Computed properties of SrTi2N3 (Immm)

SrTi2N3 was built from CaTi2N3 (Immm) by replacing Ca by Sr.

Method
Our DFT code relaxed the cell in r2SCAN, with our DFT code's soft PAW datasets, plane waves to 500 eV, Gaussian smearing of 0.1 eV. A copy was also relaxed with the hybrid HSE06 (our DFT code).

Computing times, on virtual CPUs of a shared AMD EPYC server
Method | k-points | One run
r2SCAN (our DFT code) | 12×12×12 | 65 s on 1 CPU
TM (VASP) | 12×12×12 | not given
r2SCAN+SOC (our DFT code) | 12×12×12 | 90 s on 4 CPUs
HSE03 (our DFT code) | 10×10×10 | 26 s on 8 CPUs
HSE06 (our DFT code) | 10×10×10 | 28 s on 8 CPUs
PBEsol+DMFT (w2dynamics) | 10×10×10 | not given
One run is the wall time to compute the 6-atom cell from scratch, at fixed geometry with those k-points, plus any analysis of its bands, orbitals and charges, which differs between methods. DMFT's k-points and times are for primitive cells, which can have fewer atoms, and one run covers its bands and all the iterations of its loop.

The plasma energy is the unscreened one, from the bands' slopes on the Fermi surface, which was sampled on a fine grid of its own, and not on the k-mesh. It is not the plasmon's energy, which is shifted by transitions between bands. Among metals that have been measured, Drude fits to optical data mostly come within 10% of such values for simple and noble metals. They are up to about 40% lower for transition metals and their compounds, and lower still for strongly correlated ones. The mean over directions is a root mean square. The resistivity is only the part that phonons cause in a perfect, ordered crystal, by the Boltzmann equation with harmonic phonons and no thermal expansion. In tests, half of 74 compounds measured 1.1 to 2 times r2SCAN's value, or 1.2 to 2.1 times PBEsol's, in part from their defects. A quarter measured more, carbides often several times as much, and a few about a third less than was computed. The mean over directions is the inverse of the mean conductivity, and is near a polycrystal's value. HSE06 tends to make a metal's bands too wide and its moments too large, so a GGA is often nearer to measurement.

Structure
The crystal is orthorhombic (Immm). Its primitive cell in POSCAR format:
SrTi2N3
1.0
-3.4546 0 0
0 4.1882 0
1.7273 -2.0941 -5.1916
N Sr Ti
3 1 2
Direct
0.5 0.5 0
0.2898 0.7898 0.5795
0.7102 0.2102 0.4205
0 0 0
0.6881 0.6881 0.3762
0.3119 0.3119 0.6238

Properties
Formation energy (eV/atom): r2SCAN gives −1.679, HSE06 gives −1.529
Volume per atom (Å³): r2SCAN gives 12.52, HSE06 gives 12.35
Resistivity from phonons at 300 K (mean over directions), in μΩ cm: r2SCAN gives 45.1
Drude plasma energy (mean over directions), in eV: r2SCAN gives 2.87

It has no band gap in r2SCAN, and the states at the Fermi level are mainly Ti d. It has none in HSE03 or HSE06 either. Dynamical mean-field theory (PBEsol+DMFT in w2dynamics; U = 4.6 eV and J = 0.57 eV on Ti d; a static U of 6 eV on N p) describes the paramagnet at 600 K. Such results depend on U and J, and some true Mott insulators stay metals. The paramagnet is a Fermi liquid. It has a mass enhancement of 1.1 and no large unscreened d moment.

Stability
At 0 K, r2SCAN finds no imaginary vibration in a supercell of 384 atoms.